Relaxed structures: SnOS

Films of SnOS with (001) faces were cut to different thicknesses. Each has the bulk's composition, and bare surfaces. Indices refer to the conventional cell of the ordered crystal (P213). The in-plane lattice was held at the bulk's, and all atoms relaxed.

The (001) surface of SnOS (P213), 5.7 Å film, relaxed in PBEsol (VASP):
12
Lattice="5.728 0 0 0 5.728 0 0 0 18.0426" pbc="T T F"
S 5.629 0.37 6.573
S 2.963 2.494 6.572
Sn 4.296 4.296 7.142
O 5.554 3.26 8.397
O 3.038 5.332 8.397
Sn 4.296 1.432 8.548
Sn 1.432 4.296 9.495
O 0.174 0.396 9.646
O 2.69 2.468 9.646
Sn 1.432 1.432 10.901
S 0.099 3.234 11.47
S 2.765 5.358 11.47

The (001) surface of SnOS (P213), 8.6 Å film, relaxed in PBEsol (VASP):
18
Lattice="5.728 0 0 0 5.728 0 0 0 20.9067" pbc="T T F"
S 5.231 0.169 6.102
O 2.146 4.741 6.409
Sn 3.907 4.133 6.995
S 3.082 1.986 7.881
Sn 0.996 5.319 7.948
O 5.49 3.701 8.281
O 0.409 0.891 9.585
S 2.791 4.839 9.56
Sn 4.673 2.301 9.668
Sn 1.809 0.563 11.239
O 3.273 1.973 11.322
S 5.655 3.753 11.347
O 2.626 4.891 12.626
S 0.218 0.878 13.026
Sn 3.86 3.273 12.958
Sn 1.043 4.459 13.912
O 5.01 3.851 14.497
S 2.367 2.695 14.805

The (001) surface of SnOS (P213), 11.5 Å film, relaxed in PBEsol (VASP):
24
Lattice="5.728 0 0 0 5.728 0 0 0 23.7709" pbc="T T F"
O 3.028 5.044 6.412
S 0.387 0.64 6.722
Sn 4.72 4.396 7.183
S 3.404 2.38 7.8
O 0.664 3.454 7.904
Sn 1.957 5.054 8.125
Sn 5.379 1.748 9.009
S 4.033 5.186 9.525
O 1.168 0.478 9.697
S 0.419 3.074 10.947
O 3.334 2.012 11.407
Sn 1.711 0.901 11.685
Sn 4.017 3.765 12.086
O 2.394 4.876 12.364
S 5.309 0.21 12.824
O 4.56 3.342 14.074
S 1.695 2.322 14.246
Sn 0.349 4.612 14.762
Sn 3.771 2.19 15.646
O 5.064 0.59 15.866
S 2.324 5.244 15.971
Sn 1.008 1.532 16.588
S 5.341 3.504 17.049
O 2.7 2.18 17.359
